Relaxed structures: CdZnSe2

In CdZnSe2, every Zn atom was replaced by Sn, Hg or Pb. Each began in the structure of CdZnSe2, and the atoms and the lattice relaxed within its symmetry.

CdSnSe2 (P-4m2), unstable to distortion according to a learned potential, relaxed in PBEsol (VASP):
{"group": "P-4m2", "cell": {"a": 4.449, "c": 6.578}, "sites": [["Cd", "1c", 0.5, 0.5, 0.5], ["Se", "2g", 0, 0.5, 0.2782], ["Sn", "1a", 0, 0, 0]]}

CdSnSe2 (P-4m2), unstable to distortion according to a learned potential, relaxed in PBE (GPAW):
{"group": "P-4m2", "cell": {"a": 4.538, "c": 6.632}, "sites": [["Cd", "1c", 0.5, 0.5, 0.5], ["Se", "2g", 0, 0.5, 0.2777], ["Sn", "1a", 0, 0, 0]]}

CdSnSe2 (P-4m2), held on the lattice of CdZnSe2, relaxed in PBEsol (VASP):
{"group": "P-4m2", "cell": {"a": 4.124, "c": 5.92}, "sites": [["Cd", "1c", 0.5, 0.5, 0.5], ["Se", "2g", 0, 0.5, 0.2755], ["Sn", "1a", 0, 0, 0]]}

CdSnSe2 (P-4m2), held on the lattice of CdZnSe2, relaxed in PBE (GPAW):
{"group": "P-4m2", "cell": {"a": 4.194, "c": 6.01}, "sites": [["Cd", "1c", 0.5, 0.5, 0.5], ["Se", "2g", 0, 0.5, 0.2772], ["Sn", "1a", 0, 0, 0]]}
